Crystal record: Al8P3Sb5 (P3m1)

Al8P3Sb5 was modelled from Ga8As3Sb5 (P3m1; itself made from GaSb by substitution) by replacing As by P, then replacing Ga by Al.

How was it computed?
We optimised the atoms and lattice with plane-wave r2SCAN in VASP, keeping the symmetry. We then ran the hybrid HSE06 (VASP) on the result. For comparison we relaxed it with PBEsol (VASP).

Computing times, on virtual CPUs of a shared Intel Xeon server
Method | k-points | One run
r2SCAN (VASP) | 8×8×1 | 3.1 min on 2 CPUs
PBEsol (VASP) | 8×8×1 | 4.1 min on 1 CPU
revTPSS (VASP) | 8×8×1 | 21 min on 1 CPU
HSE12s (VASP) | 4×4×1 | 2.6 min on 8 CPUs
HSE06 (VASP) | 4×4×1 | 2.4 min on 8 CPUs
One run is the wall time to compute the 16-atom cell from scratch, at fixed geometry with those k-points, plus any analysis of its bands, orbitals and charges, which differs between methods. Semilocal runs correct the energies, forces and stresses of HSE06 (VASP) for a coarse k-mesh, and a single run's time leaves them out.

Spin-orbit coupling is left out of the properties listed below, though the crystal holds Sb. The formation energy's elemental references include orthorhombic P. The HSE06 k-mesh is coarse, which can put its gap about 0.1 eV off.

Where are the atoms?
The crystal is trigonal (P3m1). Its primitive cell in extended XYZ format, in Å:
16
Lattice="2.0845 3.6104 0 2.0845 -3.6104 0 0 0 -27.5617" pbc="T T T"
Al 2.084 1.203 -3.183
Al 2.084 -1.203 -0.129
Al 2.084 1.203 -9.926
Al 2.084 -1.203 -6.877
Al 2.084 1.203 -17.272
Al 2.084 -1.203 -13.605
Al 2.084 1.203 -24.622
Al 2.084 -1.203 -20.939
P 2.084 -1.203 -2.514
P 2.084 -1.203 -9.259
P 2.084 1.203 -27.004
Sb 2.084 1.203 -5.855
Sb 2.084 1.203 -12.601
Sb 2.084 1.203 -19.938
Sb 2.084 -1.203 -16.271
Sb 2.084 -1.203 -23.603

What does the calculation predict?
Method | Band gap (eV) | Formation energy (eV/atom) | Volume per atom (Å³) | Harmonic-mean electron mass (m_e)
r2SCAN | 0.43 | −0.348 | 25.93 | 0.245
HSE06 | 0.69 | n/a | n/a | n/a
PBEsol | 0.02 | −0.203 | 25.77 | n/a

In r2SCAN the gap is direct; the valence edge is mainly Sb p; the conduction edge is mainly Al s and P s.

What is known of its stability?
At 0 K, the machine-learned potential PET-OMAD-S finds no imaginary vibration in a supercell of 64 atoms.